Relaxed structures: Ag8Al3Ga3

The Al and Ga atoms of Ag8Al3Ga3 were arranged in different patterns on the sites that they share. All patterns used one cell of 14 atoms with 6 of these sites, and the atoms and the lattice relaxed.

Ag8Al3Ga3 (Pm), Pm order with 67% unlike pairs, relaxed in r2SCAN:
{"group": "Pm", "cell": {"a": 5.071, "b": 2.944, "c": 15.848, "beta": 96.04}, "sites": [["Ag", "1a", 0.0061, 0, 0.9986], ["Ag", "1a", 0.1334, 0, 0.4177], ["Ag", "1a", 0.2873, 0, 0.8494], ["Ag", "1a", 0.5649, 0, 0.698], ["Ag", "1b", 0.0699, 0.5, 0.7], ["Ag", "1b", 0.5034, 0.5, 0.9985], ["Ag", "1b", 0.6324, 0.5, 0.416], ["Ag", "1b", 0.7861, 0.5, 0.8489], ["Al", "1b", 0.2147, 0.5, 0.1357], ["Al", "1b", 0.3508, 0.5, 0.5591], ["Al", "1b", 0.9218, 0.5, 0.2773], ["Ga", "1a", 0.4137, 0, 0.2754], ["Ga", "1a", 0.7223, 0, 0.1377], ["Ga", "1a", 0.8505, 0, 0.5593]]}

Ag8Al3Ga3 (Pm), Pm order with 67% unlike pairs, relaxed in PBEsol:
{"group": "Pm", "cell": {"a": 5.045, "b": 2.932, "c": 15.646, "beta": 96.1}, "sites": [["Ag", "1a", 0.0052, 0, 0.9975], ["Ag", "1a", 0.134, 0, 0.4186], ["Ag", "1a", 0.287, 0, 0.849], ["Ag", "1a", 0.5654, 0, 0.6984], ["Ag", "1b", 0.0697, 0.5, 0.7], ["Ag", "1b", 0.5031, 0.5, 0.9978], ["Ag", "1b", 0.6327, 0.5, 0.4169], ["Ag", "1b", 0.7859, 0.5, 0.8485], ["Al", "1b", 0.2138, 0.5, 0.1342], ["Al", "1b", 0.3516, 0.5, 0.5601], ["Al", "1b", 0.9222, 0.5, 0.278], ["Ga", "1a", 0.4146, 0, 0.276], ["Ga", "1a", 0.721, 0, 0.1363], ["Ga", "1a", 0.851, 0, 0.5602]]}

Ag8Al3Ga3 (Pm), Pm order with 58% unlike pairs, relaxed in r2SCAN:
{"group": "Pm", "cell": {"a": 5.063, "b": 2.951, "c": 15.839, "beta": 95.85}, "sites": [["Ag", "1a", 0.1362, 0, 0.4179], ["Ag", "1a", 0.2802, 0, 0.8511], ["Ag", "1a", 0.561, 0, 0.6988], ["Ag", "1a", 0.9913, 0, 0.9978], ["Ag", "1b", 0.0665, 0.5, 0.7014], ["Ag", "1b", 0.4962, 0.5, 0.0009], ["Ag", "1b", 0.6361, 0.5, 0.4188], ["Ag", "1b", 0.7777, 0.5, 0.849], ["Al", "1a", 0.7076, 0, 0.1372], ["Al", "1b", 0.3494, 0.5, 0.5602], ["Al", "1b", 0.9228, 0.5, 0.2781], ["Ga", "1a", 0.4284, 0, 0.2773], ["Ga", "1a", 0.8504, 0, 0.5607], ["Ga", "1b", 0.2014, 0.5, 0.1378]]}

Ag8Al3Ga3 (Pm), Pm order with 58% unlike pairs, relaxed in PBEsol:
{"group": "Pm", "cell": {"a": 5.039, "b": 2.938, "c": 15.635, "beta": 95.92}, "sites": [["Ag", "1a", 0.1363, 0, 0.4187], ["Ag", "1a", 0.2801, 0, 0.8505], ["Ag", "1a", 0.5615, 0, 0.6992], ["Ag", "1a", 0.9916, 0, 0.9973], ["Ag", "1b", 0.0663, 0.5, 0.7012], ["Ag", "1b", 0.4956, 0.5, 0.9998], ["Ag", "1b", 0.636, 0.5, 0.4194], ["Ag", "1b", 0.7781, 0.5, 0.8489], ["Al", "1a", 0.7067, 0, 0.1359], ["Al", "1b", 0.35, 0.5, 0.5612], ["Al", "1b", 0.9229, 0.5, 0.2787], ["Ga", "1a", 0.4278, 0, 0.2778], ["Ga", "1a", 0.8508, 0, 0.5615], ["Ga", "1b", 0.2014, 0.5, 0.1367]]}

Ag8Al3Ga3 (Pm), Pm order with 42% unlike pairs, relaxed in r2SCAN:
{"group": "Pm", "cell": {"a": 5.08, "b": 2.947, "c": 15.793, "beta": 95.8}, "sites": [["Ag", "1a", 0.1305, 0, 0.4155], ["Ag", "1a", 0.2799, 0, 0.8497], ["Ag", "1a", 0.5654, 0, 0.7007], ["Ag", "1a", 0.9973, 0, 0.9996], ["Ag", "1b", 0.0607, 0.5, 0.699], ["Ag", "1b", 0.4967, 0.5, 0.9994], ["Ag", "1b", 0.6347, 0.5, 0.4181], ["Ag", "1b", 0.7807, 0.5, 0.8506], ["Al", "1a", 0.4218, 0, 0.2781], ["Al", "1a", 0.8495, 0, 0.5603], ["Al", "1b", 0.9202, 0.5, 0.2777], ["Ga", "1a", 0.7102, 0, 0.1392], ["Ga", "1b", 0.2102, 0.5, 0.1393], ["Ga", "1b", 0.3475, 0.5, 0.5597]]}

Ag8Al3Ga3 (Pm), Pm order with 42% unlike pairs, relaxed in PBEsol:
{"group": "Pm", "cell": {"a": 5.055, "b": 2.936, "c": 15.593, "beta": 95.9}, "sites": [["Ag", "1a", 0.131, 0, 0.4166], ["Ag", "1a", 0.2805, 0, 0.8495], ["Ag", "1a", 0.5654, 0, 0.7007], ["Ag", "1a", 0.9968, 0, 0.9988], ["Ag", "1b", 0.0614, 0.5, 0.6994], ["Ag", "1b", 0.4964, 0.5, 0.9986], ["Ag", "1b", 0.6346, 0.5, 0.419], ["Ag", "1b", 0.7811, 0.5, 0.8502], ["Al", "1a", 0.4221, 0, 0.2786], ["Al", "1a", 0.8499, 0, 0.5612], ["Al", "1b", 0.9205, 0.5, 0.2783], ["Ga", "1a", 0.7088, 0, 0.1376], ["Ga", "1b", 0.2087, 0.5, 0.1377], ["Ga", "1b", 0.3482, 0.5, 0.5607]]}

Ag8Al3Ga3 (Pm), Pm order with 29% unlike pairs, relaxed in r2SCAN:
{"group": "Pm", "cell": {"a": 5.08, "b": 2.954, "c": 15.778, "beta": 96.02}, "sites": [["Ag", "1a", 0.1334, 0, 0.4189], ["Ag", "1a", 0.279, 0, 0.8492], ["Ag", "1a", 0.561, 0, 0.6981], ["Ag", "1a", 0.9949, 0, 0.9976], ["Ag", "1b", 0.0614, 0.5, 0.6985], ["Ag", "1b", 0.4957, 0.5, 0.9991], ["Ag", "1b", 0.6376, 0.5, 0.4213], ["Ag", "1b", 0.778, 0.5, 0.8487], ["Al", "1a", 0.8495, 0, 0.561], ["Al", "1b", 0.3478, 0.5, 0.5604], ["Al", "1b", 0.923, 0.5, 0.2785], ["Ga", "1a", 0.4232, 0, 0.2788], ["Ga", "1a", 0.7135, 0, 0.1387], ["Ga", "1b", 0.2073, 0.5, 0.1379]]}

Ag8Al3Ga3 (Pm), Pm order with 29% unlike pairs, relaxed in PBEsol:
{"group": "Pm", "cell": {"a": 5.052, "b": 2.941, "c": 15.594, "beta": 96.08}, "sites": [["Ag", "1a", 0.1335, 0, 0.4196], ["Ag", "1a", 0.2797, 0, 0.8491], ["Ag", "1a", 0.5619, 0, 0.6986], ["Ag", "1a", 0.9948, 0, 0.997], ["Ag", "1b", 0.0623, 0.5, 0.699], ["Ag", "1b", 0.4956, 0.5, 0.9984], ["Ag", "1b", 0.637, 0.5, 0.4216], ["Ag", "1b", 0.7786, 0.5, 0.8487], ["Al", "1a", 0.85, 0, 0.5618], ["Al", "1b", 0.3486, 0.5, 0.5613], ["Al", "1b", 0.9229, 0.5, 0.279], ["Ga", "1a", 0.4229, 0, 0.279], ["Ga", "1a", 0.7114, 0, 0.1373], ["Ga", "1b", 0.2059, 0.5, 0.1365]]}
